Relaxed structures: CuNi

Hydrostatic pressure was applied to CuNi. The atoms and the lattice relaxed at each pressure.

CuNi (P-6m2), at 2.5 GPa, spin-polarized, relaxed in PBE (GPAW):
{"group": "P-6m2", "cell": {"a": 2.499, "c": 4.153}, "sites": [["Cu", "1d", "1/3", "2/3", 0.5], ["Ni", "1e", "2/3", "1/3", 0]]}

CuNi (P-6m2), at 5 GPa, spin-polarized, relaxed in PBE (GPAW):
{"group": "P-6m2", "cell": {"a": 2.488, "c": 4.133}, "sites": [["Cu", "1d", "1/3", "2/3", 0.5], ["Ni", "1e", "2/3", "1/3", 0]]}

CuNi (P-6m2), at 7.5 GPa, spin-polarized, relaxed in PBE (GPAW):
{"group": "P-6m2", "cell": {"a": 2.478, "c": 4.115}, "sites": [["Cu", "1d", "1/3", "2/3", 0.5], ["Ni", "1e", "2/3", "1/3", 0]]}
